Relaxed structures: SnSi5C4Ge2

A uniaxial stress strained SnSi5C4Ge2 along [1-100]. Positive strain is tensile. Indices refer to the conventional cell of the ordered crystal (P3m1). The atoms and the rest of the lattice relaxed, so that the only stress is the imposed one.

SnSi5C4Ge2 (P3m1), relaxed in PBE (VASP):
{"group": "P3m1", "cell": {"a": 3.409, "c": 17.412}, "sites": [["C", "1a", 0, 0, 0.4502], ["C", "1b", "1/3", "2/3", 0.3086], ["C", "1b", "1/3", "2/3", 0.9653], ["C", "1c", "2/3", "1/3", 0.5914], ["Ge", "1a", 0, 0, 0.7903], ["Ge", "1c", "2/3", "1/3", 0.1331], ["Si", "1a", 0, 0, 0.3414], ["Si", "1b", "1/3", "2/3", 0.1996], ["Si", "1b", "1/3", "2/3", 0.8556], ["Si", "1c", "2/3", "1/3", 0.4834], ["Si", "1c", "2/3", "1/3", 0.9959], ["Sn", "1a", 0, 0, 0.6389]]}

SnSi5C4Ge2 (P3m1), -2.4% uniaxial strain along [1-100], relaxed in PBE (VASP):
{"group": "Cm", "cell": {"a": 5.765, "b": 3.421, "c": 17.547, "beta": 90.36}, "sites": [["C", "2a", 0.0006, 0, 0.4497], ["C", "2a", 0.1673, 0.5, 0.5901], ["C", "2a", 0.3313, 0, 0.9661], ["C", "2a", 0.3345, 0, 0.309], ["Ge", "2a", 0.1721, 0.5, 0.1325], ["Ge", "2a", 0.4897, 0.5, 0.789], ["Si", "2a", 0.0007, 0, 0.3419], ["Si", "2a", 0.167, 0.5, 0.9961], ["Si", "2a", 0.1673, 0.5, 0.4832], ["Si", "2a", 0.3311, 0, 0.8571], ["Si", "2a", 0.3327, 0, 0.201], ["Sn", "2a", 0.0056, 0, 0.6382]]}

SnSi5C4Ge2 (P3m1), -1.2% uniaxial strain along [1-100], relaxed in PBE (VASP):
{"group": "Cm", "cell": {"a": 5.836, "b": 3.42, "c": 17.458, "beta": 90.08}, "sites": [["C", "2a", 0.165, 0.5, 0.591], ["C", "2a", 0.3333, 0, 0.9655], ["C", "2a", 0.3337, 0, 0.3087], ["C", "2a", 0.4994, 0.5, 0.45], ["Ge", "2a", 0.1704, 0.5, 0.1328], ["Ge", "2a", 0.4969, 0.5, 0.7899], ["Si", "2a", 0.0001, 0, 0.3416], ["Si", "2a", 0.166, 0.5, 0.4834], ["Si", "2a", 0.1676, 0.5, 0.9959], ["Si", "2a", 0.3333, 0, 0.2001], ["Si", "2a", 0.3336, 0, 0.856], ["Sn", "2a", 0.0007, 0, 0.6388]]}

SnSi5C4Ge2 (P3m1), +1.2% uniaxial strain along [1-100], relaxed in PBE (VASP):
{"group": "Cm", "cell": {"a": 5.977, "b": 3.4, "c": 17.374, "beta": 90.02}, "sites": [["C", "2a", 0.1669, 0.5, 0.6916], ["C", "2a", 0.1674, 0.5, 0.0348], ["C", "2a", 0.3305, 0, 0.4082], ["C", "2a", 0.4987, 0.5, 0.5498], ["Ge", "2a", 0.3372, 0, 0.8665], ["Ge", "2a", 0.4986, 0.5, 0.2093], ["Si", "2a", 0.0001, 0, 0.6588], ["Si", "2a", 0.167, 0.5, 0.8009], ["Si", "2a", 0.168, 0.5, 0.1447], ["Si", "2a", 0.332, 0, 0.5166], ["Si", "2a", 0.3345, 0, 0.004], ["Sn", "2a", 0.4991, 0.5, 0.3611]]}

SnSi5C4Ge2 (P3m1), +2.4% uniaxial strain along [1-100], relaxed in PBE (VASP):
{"group": "Cm", "cell": {"a": 6.048, "b": 3.39, "c": 17.342, "beta": 90.06}, "sites": [["C", "2a", 0.1669, 0.5, 0.6917], ["C", "2a", 0.1681, 0.5, 0.0348], ["C", "2a", 0.3278, 0, 0.4079], ["C", "2a", 0.4975, 0.5, 0.5497], ["Ge", "2a", 0.3402, 0, 0.8662], ["Ge", "2a", 0.4977, 0.5, 0.209], ["Si", "2a", 0.0004, 0, 0.6589], ["Si", "2a", 0.1671, 0.5, 0.8013], ["Si", "2a", 0.1697, 0.5, 0.1449], ["Si", "2a", 0.3311, 0, 0.5165], ["Si", "2a", 0.3353, 0, 0.0039], ["Sn", "2a", 0.4983, 0.5, 0.3612]]}

SnSi5C4Ge2 (P3m1), +2.4% uniaxial strain along [1-100], other dimensions held, relaxed in PBE (VASP):
{"group": "Cm", "cell": {"a": 6.048, "b": 3.41, "c": 17.406, "beta": 90.0}, "sites": [["C", "2a", 0.1667, 0.5, 0.6918], ["C", "2a", 0.1678, 0.5, 0.035], ["C", "2a", 0.3295, 0, 0.408], ["C", "2a", 0.4981, 0.5, 0.5498], ["Ge", "2a", 0.3383, 0, 0.866], ["Ge", "2a", 0.4979, 0.5, 0.2088], ["Si", "2a", 0.0003, 0, 0.6589], ["Si", "2a", 0.1667, 0.5, 0.8013], ["Si", "2a", 0.1688, 0.5, 0.1449], ["Si", "2a", 0.3318, 0, 0.5165], ["Si", "2a", 0.3348, 0, 0.0038], ["Sn", "2a", 0.4992, 0.5, 0.3614]]}
